Relaxed structures: SnGeO4

Films of SnGeO4 with (001) faces were cut to different thicknesses. Each has the bulk's composition, and bare surfaces. The in-plane lattice was held at the bulk's, and all atoms relaxed.

The (001) surface of SnGeO4 (I41/a), 5.5 Å film, relaxed in PBE (VASP):
12
Lattice="4.8657 0 0 0 4.8657 0 0 0 17.5091" pbc="T T F"
O 3.473 1.162 6.443
O 1.393 3.704 6.443
Ge 2.433 2.433 7.203
Sn 0 0 7.517
O 1.172 1.537 8.169
O 3.694 3.328 8.169
O 3.694 0.896 9.34
O 1.172 3.97 9.34
Sn 0 2.433 9.992
Ge 2.433 0 10.306
O 1.393 1.271 11.066
O 3.473 3.595 11.066

The (001) surface of SnGeO4 (I41/a), 8.2 Å film, relaxed in PBE (VASP):
18
Lattice="4.8657 0 0 0 4.8657 0 0 0 20.2456" pbc="T T F"
O 3.504 1.192 6.406
O 1.362 3.674 6.406
Ge 2.433 2.433 7.176
Sn 0 0 7.486
O 1.231 1.497 8.174
O 3.635 3.368 8.174
O 3.771 0.883 9.288
O 1.094 3.982 9.288
Ge 2.433 0 10.123
Sn 0 2.433 10.123
O 1.55 1.339 10.958
O 3.316 3.527 10.958
O 3.93 1.202 12.072
O 0.936 3.664 12.072
Sn 2.433 2.433 12.76
Ge 0 0 13.069
O 1.241 1.071 13.84
O 3.624 3.795 13.84

The (001) surface of SnGeO4 (I41/a), 10.9 Å film, relaxed in PBE (VASP):
24
Lattice="4.8657 0 0 0 4.8657 0 0 0 22.9822" pbc="T T F"
O 3.697 1.381 6.377
O 1.168 3.484 6.377
Ge 2.433 2.433 7.124
Sn 0 0 7.487
O 1.532 1.206 8.127
O 3.334 3.659 8.127
O 3.923 1.013 9.252
O 0.942 3.852 9.252
Ge 2.433 0 9.694
Sn 0 2.433 10.43
O 1.657 1.268 10.849
O 3.209 3.598 10.849
O 4.09 1.268 12.133
O 0.776 3.598 12.133
Sn 2.433 2.433 12.552
Ge 0 0 13.289
O 1.49 1.013 13.73
O 3.375 3.852 13.73
O 3.965 1.206 14.855
O 0.901 3.659 14.855
Sn 2.433 0 15.495
Ge 0 2.433 15.859
O 1.264 1.381 16.605
O 3.601 3.484 16.605
